Relaxed structures: ZnSnN2

In ZnSnN2, every Zn atom was replaced by Mg or Cd. Each began in the structure of ZnSnN2, and the atoms and the lattice relaxed within its symmetry.

CdSnN2 (P-4m2), held on the lattice of ZnSnN2, relaxed in PBE (VASP):
{"group": "P-4m2", "cell": {"a": 3.416, "c": 4.769}, "sites": [["Cd", "1d", 0, 0, 0.5], ["N", "2g", 0, 0.5, 0.7738], ["Sn", "1b", 0.5, 0.5, 0]]}
